Relaxed structures: Au2Ag12In5

Films of Au2Ag12In5 were cut with (010), (100) or (110) faces. Each has the bulk's composition, and bare surfaces. Indices refer to the conventional cell of the ordered crystal (C2/m). The in-plane lattice was held at the bulk's, and all atoms relaxed.

Au2Ag12In5 (C2/m), relaxed in r2SCAN:
{"group": "C2/m", "cell": {"a": 13.154, "b": 7.806, "c": 7.094, "beta": 90.45}, "sites": [["Ag", "4i", 0.0552, 0.5, 0.6705], ["Ag", "4i", 0.0976, 0, 0.1049], ["Ag", "8j", 0.1205, 0.2975, 0.3493], ["Ag", "8j", 0.1564, 0.1825, 0.7565], ["Au", "4g", 0, 0.3076, 0], ["In", "2c", 0, 0, 0.5], ["In", "4i", 0.1886, 0.5, 0.0182], ["In", "4i", 0.2402, 0, 0.4196]]}

The (010) surface of Au2Ag12In5 (C2/m), 7.7 Å film, relaxed in PBEsol:
38
Lattice="6.9893 -0.0016 0 -0.1354 13.0597 0 0 0 19.989" pbc="T T F"
Au 0 0 6.646
Ag 2.175 1.769 6.684
Ag 4.679 11.289 6.684
Ag 1.531 4.749 7.024
Ag 5.323 8.309 7.024
Ag 4.614 0.788 7.813
Ag 2.239 12.27 7.813
In 3.962 3.532 7.871
In 2.892 9.526 7.871
In 6.907 2.621 7.979
In -0.053 10.437 7.979
Ag 6.043 5.461 8.051
Ag 0.811 7.597 8.051
In 3.427 6.529 8.159
Au 0 0 9.476
Ag 2.408 1.587 9.564
Ag 4.446 11.471 9.564
Ag 1.682 4.447 9.757
Ag 5.172 8.612 9.757
Ag 5.24 2.082 10.232
Ag 1.614 10.976 10.232
Ag 4.514 4.941 10.425
Ag 2.34 8.117 10.425
Au -0.068 6.53 10.513
In 3.495 -0.001 11.83
Ag 0.878 1.067 11.938
Ag 5.975 11.991 11.938
In 0.014 3.907 12.01
In 6.84 9.151 12.01
In 2.959 2.996 12.118
In 3.895 10.062 12.118
Ag 2.307 5.74 12.176
Ag 4.547 7.318 12.176
Ag 5.391 1.779 12.965
Ag 1.463 11.279 12.965
Ag 4.747 4.759 13.305
Au -0.068 6.53 13.343
Ag 2.107 8.299 13.305

The (100) surface of Au2Ag12In5 (C2/m), 13.1 Å film, relaxed in PBEsol:
38
Lattice="6.9893 0 0 0 7.7086 0 0 0 25.8166" pbc="T T F"
In 3.028 3.854 6.505
In 0.052 0 7.224
Ag 5.164 2.497 7.881
Ag 5.164 5.212 7.881
Ag 2.399 1.508 7.959
Ag 2.399 6.2 7.959
Ag 0.669 3.854 8.223
Ag 4.641 0 8.738
Au 0.073 1.508 9.658
In 3.216 3.854 9.674
Au 0.073 6.201 9.658
Ag 2.365 0 10.35
Ag 6.333 3.854 10.952
Ag 4.591 1.568 11.107
Ag 4.591 6.14 11.107
Ag 1.764 2.412 11.832
Ag 1.764 5.297 11.832
In 6.959 0 12.053
In 4.129 3.854 12.765
In 3.059 0 13.052
In 0.228 3.854 13.763
Ag 5.424 1.442 13.984
Ag 5.424 6.266 13.984
Ag 2.597 2.286 14.71
Ag 2.597 5.423 14.71
Ag 0.855 0 14.864
Ag 4.823 3.854 15.466
In 3.972 0 16.142
Au 0.126 2.346 16.159
Au 0.126 5.362 16.159
Ag 2.546 3.854 17.078
Ag 6.519 0 17.593
Ag 2.024 1.357 17.936
Ag 4.789 2.346 17.858
Ag 4.789 5.363 17.858
Ag 2.024 6.351 17.936
In 0.146 3.854 18.593
In 4.16 0 19.312

The (100) surface of Au2Ag12In5 (C2/m), 13.1 Å film, relaxed in r2SCAN:
38
Lattice="7.094 0 0 0 7.8081 0 0 0 25.8166" pbc="T T F"
In 3.081 3.904 6.471
In 0.052 0 7.209
Ag 2.423 1.529 7.918
Ag 5.234 2.531 7.855
Ag 5.234 5.277 7.855
Ag 2.423 6.28 7.918
Ag 0.674 3.904 8.179
Ag 4.69 0 8.69
Au 0.063 1.544 9.637
In 3.268 3.904 9.647
Au 0.063 6.264 9.637
Ag 2.393 0 10.327
Ag 6.43 3.904 10.956
Ag 4.653 1.577 11.096
Ag 4.653 6.231 11.096
Ag 1.794 2.453 11.824
Ag 1.794 5.355 11.824
In 7.072 0 12.025
In 4.205 3.904 12.756
In 3.091 0 13.061
In 0.223 3.904 13.791
Ag 5.501 1.451 13.993
Ag 5.501 6.357 13.993
Ag 2.643 2.327 14.721
Ag 2.643 5.481 14.721
Ag 0.866 0 14.861
Ag 4.903 3.904 15.489
In 4.028 0 16.17
Au 0.138 2.36 16.179
Au 0.138 5.448 16.179
Ag 2.606 3.904 17.127
Ag 6.621 0 17.638
Ag 4.872 2.376 17.898
Ag 4.872 5.433 17.898
Ag 2.061 1.373 17.961
Ag 2.061 6.435 17.961
In 0.15 3.904 18.607
In 4.215 0 19.346

The (110) surface of Au2Ag12In5 (C2/m), 13.3 Å film, relaxed in PBEsol:
38
Lattice="6.9893 -0.0014 0 -0.0677 7.5825 0 0 0 25.5397" pbc="T T F"
Ag 1.992 0.913 6.645
Ag 2.512 3.535 7.288
Au 6.889 2.448 7.424
In 3.06 6.281 7.516
In 6.501 7.259 7.47
Ag 5.074 4.401 7.721
Ag 4.344 1.441 8.139
Ag 0.638 5.01 8.729
Ag 1.762 1.775 9.383
Ag 5.001 6.342 9.746
Ag 6.03 2.995 10.023
In 3.138 4.142 10.178
Ag 2.294 6.747 10.424
In 6.94 0.405 11.047
In 3.995 1.364 11.133
Au -0.003 5.264 11.465
Ag 1.144 2.772 11.996
Ag 4.87 3.785 12.484
Ag 4.623 6.608 12.6
Ag 2.364 5.138 12.94
Ag 2.184 0.378 13.056
Ag 5.911 1.391 13.544
Au 0 6.483 14.075
In 3.06 2.799 14.407
In 0.115 3.758 14.492
Ag 4.693 4.999 15.115
In 3.917 0.022 15.362
Ag 1.024 1.169 15.517
Ag 1.986 5.404 15.794
Ag 5.292 2.389 16.156
Ag 6.349 6.736 16.811
Ag 2.71 2.723 17.4
Ag 1.913 7.345 17.818
In 3.927 5.465 18.023
Au 0.165 1.716 18.116
In 0.486 4.487 18.07
Ag 4.543 0.628 18.251
Ag 5.063 3.25 18.895
